Relaxed structures: K4ZnCSe

Biaxial strain was applied to K4ZnCSe in the (0001) plane. Positive strain is tensile. Indices refer to the conventional cell of the ordered crystal (R3m). The atoms and the rest of the lattice relaxed, so that the only stress is the imposed one.

K4ZnCSe (R3m), -1% biaxial strain in the (0001) plane, relaxed in PBE:
{"group": "R3m", "cell": {"a": 5.48, "c": 25.489}, "sites": [["C", "3a", 0, 0, 0.9163], ["K", "3a", 0, 0, 0.2211], ["K", "3a", 0, 0, 0.3777], ["K", "3a", 0, 0, 0.6047], ["K", "3a", 0, 0, 0.8049], ["Se", "3a", 0, 0, 0.0866], ["Zn", "3a", 0, 0, 0.9887]]}

K4ZnCSe (R3m), -2% biaxial strain in the (0001) plane, relaxed in PBE:
{"group": "R3m", "cell": {"a": 5.425, "c": 25.594}, "sites": [["C", "3a", 0, 0, 0.9166], ["K", "3a", 0, 0, 0.221], ["K", "3a", 0, 0, 0.3772], ["K", "3a", 0, 0, 0.6049], ["K", "3a", 0, 0, 0.8052], ["Se", "3a", 0, 0, 0.0864], ["Zn", "3a", 0, 0, 0.9888]]}

K4ZnCSe (R3m), -3% biaxial strain in the (0001) plane, relaxed in PBE:
{"group": "R3m", "cell": {"a": 5.369, "c": 25.704}, "sites": [["C", "3a", 0, 0, 0.083], ["K", "3a", 0, 0, 0.1944], ["K", "3a", 0, 0, 0.395], ["K", "3a", 0, 0, 0.6234], ["K", "3a", 0, 0, 0.7791], ["Se", "3a", 0, 0, 0.9139], ["Zn", "3a", 0, 0, 0.0112]]}

K4ZnCSe (R3m), -3% biaxial strain in the (0001) plane, other dimensions held, relaxed in PBE:
{"group": "R3m", "cell": {"a": 5.369, "c": 25.392}, "sites": [["C", "3a", 0, 0, 0.0834], ["K", "3a", 0, 0, 0.195], ["K", "3a", 0, 0, 0.3957], ["K", "3a", 0, 0, 0.6231], ["K", "3a", 0, 0, 0.779], ["Se", "3a", 0, 0, 0.9129], ["Zn", "3a", 0, 0, 0.0109]]}
